Relaxed structures from a DFT study of Al on Ta's site in LiTaO3 (R3c)

They can include metastable forms and reference structures, such as a clean host or a free molecule. Learned potentials proposed many of the starting structures, and made any amorphous part.

A periodic cell (AlLi16O48Ta15, charge +4), relaxed in HSE06:
80
Lattice="5.1374 -8.8982 0 -5.1374 -8.8982 0 -5.1374 -2.9661 -9.201" pbc="T T T"
Li -7.54 -16.335 -9.114
Li -5.137 -11.865 -9.114
Ta -5.011 -6.091 -8.823
Ta -5.071 -14.77 -8.496
Ta -2.612 -10.325 -8.49
Ta -7.739 -10.359 -8.399
O -1.632 -11.636 -7.554
O -6.657 -15.062 -7.453
O -4.55 -13.24 -7.466
O -4.233 -10.549 -7.485
O -1.934 -8.815 -7.505
O -7.073 -8.745 -7.496
O -4.109 -7.148 -7.483
O -4.186 -19.455 -7.386
O -3.98 -15.98 -7.421
O -6.747 -11.658 -7.411
O -1.3 -14.554 -7.173
O -4.57 -4.393 -7.193
Li -5.131 -17.615 -6.987
Li -2.72 -13.096 -6.88
Li -5.13 -8.824 -6.911
Li -7.483 -13.432 -6.817
Al -0.28 -11.438 -6.488
O -0.275 -14.017 -6.32
Ta -5.16 -11.764 -6.162
Ta -2.559 -7.417 -6.174
Ta -2.544 -16.377 -6.048
O -0.758 -13.022 -5.454
Li -5.106 -14.806 -5.403
O -3.119 -14.745 -5.166
O -6.224 -13.091 -5.193
O -3.507 -12.108 -5.185
O -5.755 -10.28 -5.151
O -3.528 -8.7 -5.172
O -6.009 -7.581 -5.163
O -0.875 -7.637 -5.225
O -3.116 -5.81 -5.201
O -3.493 -17.628 -5.111
O -0.596 -10.358 -5.14
Li -2.539 -10.452 -4.582
Li -4.949 -6.042 -4.354
Li -2.414 -19.114 -4.336
Ta -0.033 -8.963 -3.931
Ta -2.755 -13.36 -3.761
Ta -5.064 -8.871 -3.844
Ta -2.431 -4.621 -3.738
O 0.959 -13.548 -2.973
O -1.992 -2.919 -2.984
O -1.564 -18.029 -2.856
O -1.545 -14.573 -2.919
O -1.947 -11.804 -2.948
O 1.043 -10.203 -2.893
O -1.62 -9.066 -2.86
O -4.482 -7.331 -2.876
O -4.297 -13.505 -2.795
O -4.094 -10.173 -2.849
O 0.682 -7.421 -2.837
O -1.589 -5.873 -2.743
Li -5.217 -11.744 -2.6
Li 0.006 -11.891 -2.482
Li -2.468 -16.34 -2.323
Li -2.642 -7.44 -2.119
Ta -0.016 -14.788 -1.561
Ta 2.54 -10.359 -1.559
Ta -2.463 -10.315 -1.607
Ta 0.064 -6.148 -1.578
O -1.047 -16.082 -0.646
O -0.553 -13.265 -0.57
O -3.453 -11.725 -0.574
O -0.874 -10.568 -0.597
O 1.941 -8.841 -0.598
O -3.525 -6.191 -0.569
O 1.654 -6.059 -0.572
O -0.873 -1.736 -0.613
O 1.667 -11.699 -0.539
O -3.178 -8.881 -0.535
O -0.987 -7.269 -0.502
O -0.696 -4.473 -0.536
Li -5.173 -8.851 -0.436
Li 2.481 -13.465 -0.049

A periodic cell (AlLi16O48Ta15, charge +4), relaxed in DD-RSH-CAM:
80
Lattice="5.1374 -8.8982 0 -5.1374 -8.8982 0 -5.1374 -2.9661 -9.201" pbc="T T T"
Li -7.565 -16.32 -9.136
Li -5.131 -11.882 -9.117
Ta -5.059 -6.112 -8.799
Ta -5.089 -14.788 -8.508
Ta -2.606 -10.343 -8.487
Ta -7.735 -10.374 -8.406
O -6.676 -15.086 -7.473
O -1.595 -14.88 -7.476
O -4.577 -13.272 -7.451
O -1.635 -11.642 -7.511
O -4.223 -10.583 -7.484
O -7.093 -8.788 -7.492
O -1.958 -8.835 -7.486
O -4.133 -7.11 -7.464
O -4.2 -19.399 -7.413
O -4.034 -15.998 -7.422
O -6.748 -11.65 -7.398
O -4.581 -4.33 -7.131
Li -5.118 -17.586 -6.951
Li -2.705 -13.222 -6.954
Li -5.129 -8.844 -6.893
Li -7.44 -13.432 -6.836
Al -0.29 -11.298 -6.501
Ta -5.14 -11.778 -6.159
Ta -2.55 -7.415 -6.169
Ta -2.531 -16.361 -6.099
O -0.095 -13.794 -6.138
Li -5.075 -14.796 -5.444
O -0.557 -12.867 -5.371
O -3.041 -14.701 -5.208
O -6.21 -13.092 -5.183
O -3.506 -12.115 -5.17
O -5.737 -10.291 -5.156
O -0.623 -10.267 -5.16
O -3.544 -8.676 -5.173
O -6.023 -7.6 -5.18
O -0.897 -7.602 -5.205
O -3.09 -5.807 -5.195
O -3.524 -17.574 -5.119
Li -2.548 -10.421 -4.573
Li -2.424 -19.084 -4.36
Li -4.959 -6.095 -4.341
Ta -5.073 -8.885 -3.856
Ta -0.025 -8.935 -3.915
Ta -2.755 -13.357 -3.75
Ta -2.41 -4.63 -3.729
O 0.984 -13.579 -2.967
O -1.992 -2.933 -2.969
O -1.563 -18.042 -2.861
O -1.533 -14.566 -2.927
O -1.959 -11.811 -2.932
O -4.086 -10.164 -2.862
O 1.05 -10.191 -2.907
O -4.508 -7.349 -2.875
O -4.281 -13.528 -2.785
O -1.604 -9.081 -2.844
O 0.692 -7.418 -2.819
O -1.576 -5.876 -2.732
Li -5.204 -11.75 -2.559
Li -2.453 -16.341 -2.35
Li 0.013 -11.899 -2.445
Li -2.641 -7.46 -2.145
Ta -0.006 -14.8 -1.56
Ta 2.542 -10.369 -1.565
Ta -2.477 -10.327 -1.599
Ta 0.063 -6.16 -1.563
O -1.049 -16.08 -0.639
O -0.554 -13.274 -0.584
O -3.493 -11.692 -0.564
O -0.894 -10.585 -0.591
O 1.963 -8.861 -0.584
O -3.525 -6.195 -0.582
O -0.673 -4.485 -0.559
O -0.886 -1.739 -0.618
O 1.642 -11.689 -0.546
Li -5.172 -8.857 -0.463
O -3.175 -8.879 -0.544
O -0.987 -7.274 -0.498
O 1.64 -6.085 -0.543
Li 2.472 -13.466 -0.032
